Computed properties of MgB2C2 (I4/mcm)

MgB2C2 was derived from CaB2C2 (I4/mcm) by replacing Ca by Mg.

How was it computed?
VASP relaxed the cell in r2SCAN, with PBE PAW potentials (B, C, Mg), a 520 eV cutoff, Gaussian smearing of 0.1 eV. That geometry also served for the hybrid HSE06 (VASP). A copy was also relaxed with PBEsol (VASP).

Computing times, on virtual CPUs of a shared Intel Xeon server
Method | k-points | One run
r2SCAN (VASP) | 8×8×8 | 2.1 min on 1 CPU
PBEsol (VASP) | 8×8×8 | 61 s on 1 CPU
HLE17 (VASP) | 8×8×8 | 2.6 min on 1 CPU
HSE06 (VASP) | 4×4×4 | 5 min on 6 CPUs
One run is the wall time to compute the 10-atom cell from scratch, at fixed geometry with those k-points, plus any analysis of its bands, orbitals and charges, which differs between methods.

A machine-learned potential finds that this structure, once disturbed, distorts and gains at least 9 meV per atom. The formation energy's elemental references include diamond-cubic C.

Where are the atoms?
The crystal is tetragonal (I4/mcm). Its primitive cell in fractional coordinates:
a, b, c = 4.96, 4.96, 4.96 Å; α, β, γ = 115.88°, 115.88°, 97.29°
B 0.137 0.637 0.7739
B 0.863 0.363 0.2261
B 0.637 0.863 0.5
B 0.363 0.137 0.5
C 0.339 0.839 0.178
C 0.661 0.161 0.822
C 0.839 0.661 0.5
C 0.161 0.339 0.5
Mg 0.75 0.75 0
Mg 0.25 0.25 0

What does the calculation predict?
Property | Method and value
Band gap (eV) | r2SCAN gives 1.24, HSE06 gives 1.51, PBEsol gives 0.87
Formation energy (eV/atom) | r2SCAN gives −0.127, PBEsol gives −0.020
Volume per atom (Å³) | r2SCAN gives 9.08, PBEsol gives 9.02
Harmonic-mean electron mass (m_e) | r2SCAN gives 0.301, PBEsol gives 0.266

In r2SCAN the gap is indirect; the valence edge is mainly C p; the conduction edge is mainly B p.

What is known of its stability?
At 0 K, PBEsol finds it unstable against strain, though LDA in the program Quantum ESPRESSO finds no imaginary vibration at the zone centre.